Relaxed structures: Ga4AlBi5

Films of Ga4AlBi5 with (100) faces were cut to different thicknesses. Each has the bulk's composition, and bare surfaces. Indices refer to the conventional cell of the ordered crystal (Imm2). On the cubic axes of the simpler crystal in which Al and Ga aren't told apart, (100) is of the type {110}. The in-plane lattice was held at the bulk's, and all atoms relaxed.

The (100) surface of Ga4AlBi5 (Imm2), 4.5 Å film, relaxed in PBEsol:
20
Lattice="6.3268 0 0 0 22.3961 0 0 0 15.2446" pbc="T T F"
Bi 2.899 0 6.163
Bi 2.921 4.48 6.183
Bi 2.923 8.957 6.186
Bi 2.923 13.439 6.186
Bi 2.921 17.917 6.183
Ga 1.827 2.24 7.316
Ga 1.824 6.715 7.313
Ga 1.824 15.681 7.313
Ga 1.827 20.156 7.316
Al 1.837 11.198 7.356
Al 5 0 7.889
Ga 4.987 4.483 7.932
Ga 4.991 8.958 7.929
Ga 4.991 13.438 7.929
Ga 4.987 17.913 7.932
Bi 6.087 2.241 9.058
Bi 6.084 6.719 9.061
Bi 6.062 11.198 9.082
Bi 6.084 15.678 9.061
Bi 6.087 20.155 9.058

The (100) surface of Ga4AlBi5 (Imm2), 6.7 Å film, relaxed in PBEsol:
30
Lattice="6.3268 0 0 0 22.3961 0 0 0 17.4892" pbc="T T F"
Bi 3.195 0 6.223
Bi 3.224 4.479 6.243
Bi 3.238 8.946 6.228
Bi 3.238 13.45 6.228
Bi 3.224 17.917 6.243
Ga 1.848 2.244 7.018
Ga 1.845 6.72 7.007
Ga 1.845 15.676 7.007
Ga 1.848 20.152 7.018
Al 1.888 11.198 7.057
Al 4.327 0 8.745
Bi 6.054 2.235 8.745
Ga 4.368 4.485 8.745
Bi 6.062 6.733 8.745
Ga 4.34 8.962 8.745
Bi 6.05 11.198 8.745
Ga 4.34 13.434 8.745
Bi 6.062 15.663 8.745
Ga 4.368 17.911 8.745
Bi 6.054 20.161 8.745
Al 1.888 11.198 10.432
Ga 1.848 2.244 10.472
Ga 1.845 6.72 10.482
Ga 1.845 15.676 10.482
Ga 1.848 20.152 10.472
Bi 3.224 4.479 11.246
Bi 3.224 17.917 11.246
Bi 3.195 0 11.266
Bi 3.238 8.946 11.261
Bi 3.238 13.45 11.261

The (100) surface of Ga4AlBi5 (Imm2), 9.0 Å film, relaxed in PBEsol:
40
Lattice="6.3268 0 0 0 22.3961 0 0 0 19.7337" pbc="T T F"
Bi 3.168 0 6.153
Bi 3.195 4.486 6.193
Bi 3.211 8.951 6.195
Bi 3.211 13.445 6.195
Bi 3.195 17.91 6.193
Ga 1.912 2.243 7.088
Ga 1.904 6.722 7.094
Al 1.945 11.198 7.141
Ga 1.904 15.674 7.094
Ga 1.912 20.153 7.088
Al 4.521 0 8.556
Ga 4.565 4.487 8.577
Ga 4.547 8.954 8.595
Ga 4.547 13.442 8.595
Ga 4.565 17.909 8.577
Bi 6.154 2.235 8.839
Bi 6.154 20.161 8.839
Bi 6.163 6.726 8.863
Bi 6.146 11.198 8.863
Bi 6.163 15.67 8.863
Bi 2.983 0 10.871
Bi 3 4.472 10.87
Bi 2.991 8.963 10.895
Bi 2.991 13.433 10.895
Bi 3 17.924 10.87
Ga 1.383 2.244 11.139
Ga 1.383 20.152 11.139
Ga 1.402 6.711 11.156
Al 1.358 11.198 11.178
Ga 1.402 15.685 11.156
Al 5.109 0 12.592
Ga 5.067 4.476 12.64
Ga 5.076 8.955 12.646
Ga 5.076 13.441 12.646
Ga 5.067 17.92 12.64
Bi 0.048 2.247 13.539
Bi 0.032 6.712 13.541
Bi 0.032 15.684 13.541
Bi 0.048 20.149 13.539
Bi 0.005 11.198 13.581
